Relaxed structures: Ge2SiP3

Sheets with different numbers of layers were taken from layered Ge2SiP3, stacked as in the bulk. Each sheet stands free in vacuum, and its atoms and in-plane lattice relaxed.

A sheet of Ge2SiP3 (Cm), 1 layer, relaxed in PBE+D3(BJ) (GPAW):
12
Lattice="3.585 0 0 -1.7925 10.4343 0 0 0 17.8959" pbc="T T F"
P 1.793 2.397 6.488
P 0 5.729 7.316
P 1.793 9.559 7.279
Ge 0 3.395 7.621
Ge 1.793 0.513 7.911
Si 1.793 6.018 8.724
Ge 1.793 8.339 9.317
Ge 0 3.427 10.084
Si 1.793 0.544 10.332
P 1.793 4.834 10.687
P 0 8.77 10.79
P 0 1.482 11.403

A sheet of Ge2SiP3 (Cm), 2 layers, relaxed in PBE+D3(BJ) (GPAW):
24
Lattice="3.6016 0 0 -1.8008 10.5051 0 0 0 23.9889" pbc="T T F"
P 1.801 2.411 6.405
P 0 5.766 7.237
P 1.801 9.629 7.196
Ge 0 3.422 7.523
Ge 1.801 0.515 7.821
Si 1.801 6.059 8.643
Ge 1.801 8.391 9.23
Ge 0 3.424 9.978
Si 1.801 0.567 10.24
P 1.801 4.821 10.58
P 0 8.858 10.683
P 0 1.495 11.311
P 0 6.405 12.676
P 1.801 3.133 13.476
P 1.801 9.717 13.519
Ge 1.801 7.386 13.813
Ge 0 4.517 14.096
Si 0 10.035 14.915
Ge 1.801 1.866 15.493
Ge 1.801 7.429 16.272
Si 0 4.522 16.512
P 0 8.837 16.873
P 0 2.306 16.96
P 1.801 5.466 17.573
